Computed properties of BaZrAg (P4/nmm)

This crystal was built from BaZrPt (P4/nmm) by replacing Pt by Ag.

How was it computed?
Our DFT code relaxed the cell in r2SCAN, with our DFT code's soft PAW datasets, plane waves to 500 eV, Gaussian smearing of 0.1 eV. A copy was also relaxed with the hybrid HSE06 (our DFT code).

Computing times, on virtual CPUs of a shared AMD EPYC server
Method | k-points | One run
r2SCAN (our DFT code) | 8×8×5 | 45 s on 1 CPU
r2SCAN+SOC (our DFT code) | 8×8×5 | 52 s on 2 CPUs
HSE06 (our DFT code) | 7×7×4 | 72 s on 4 CPUs
HISS+SOC (our DFT code) | 7×7×4 | 2.9 min on 16 CPUs
One run is the wall time to compute the 6-atom cell from scratch, at fixed geometry with those k-points, plus any analysis of its bands, orbitals and charges, which differs between methods.

The plasma energy is the unscreened one, from the bands' slopes on the Fermi surface, which was sampled on a fine grid of its own, and not on the k-mesh. It is not the plasmon's energy, which is shifted by transitions between bands. Among metals that have been measured, Drude fits to optical data mostly come within 10% of such values for simple and noble metals. They are up to about 40% lower for transition metals and their compounds, and lower still for strongly correlated ones. The mean over directions is a root mean square, and can be far from the value in any one direction: here the values in the basal plane and along c differ by a factor of up to 1.9. The product ρλ of resistivity and mean free path follows from the Fermi surface alone, which was sampled on a fine grid of its own, and not on the k-mesh. It assumes one mean free path λ for all electrons, and gives neither ρ nor λ by itself. The smaller it is, the less resistivity a thin film's or wire's surfaces add. As a guide to real films it is rough: among metals that have been measured, fits to resistivity against thickness match it for some, and are larger for most, at times tenfold. The mean over directions is a harmonic one, and can be far from the value in any one direction: here the values in the basal plane and along c differ by a factor of up to 2.7. HSE06 tends to make a metal's bands too wide and its moments too large, so a GGA is often nearer to measurement.

Where are the atoms?
The crystal is tetragonal (P4/nmm). Its primitive cell in JSON:
{"lattice_angstrom": [[4.7571, 0.0, 0.0], [0.0, 4.7571, 0.0], [0.0, 0.0, 8.2222]], "species": ["Zr", "Zr", "Ba", "Ba", "Ag", "Ag"], "fractional": [[0.0, 0.0, 0.0], [0.5, 0.5, 0.0], [0.5, 0.0, 0.3547], [0.0, 0.5, 0.6453], [0.5, 0.0, 0.7988], [0.0, 0.5, 0.2012]]}

What does the calculation predict?
Property | r2SCAN | HSE06
Formation energy (eV/atom) | 0.127 | 0.190
Volume per atom (Å³) | 31.01 | 31.77
Drude plasma energy (mean over directions), in eV | 2.56 | n/a
Resistivity times mean free path, ρλ (mean over directions), in 10⁻¹⁶ Ω m² | 18.8 | n/a

It has no band gap in r2SCAN. It has none in HSE06 or HISS+SOC either. Local-orbital BLYP in the program SIESTA disagrees on the formation energy, giving −0.037 eV/atom. The machine-learned potential MACE-MPA-0 has no result, as it relaxes the crystal to another structure.

What is known of its stability?
At 0 K, PBEsol in our DFT code finds an imaginary vibration in a supercell of 432 atoms, which may only come from too few k-points. In r2SCAN it is unstable against its elements.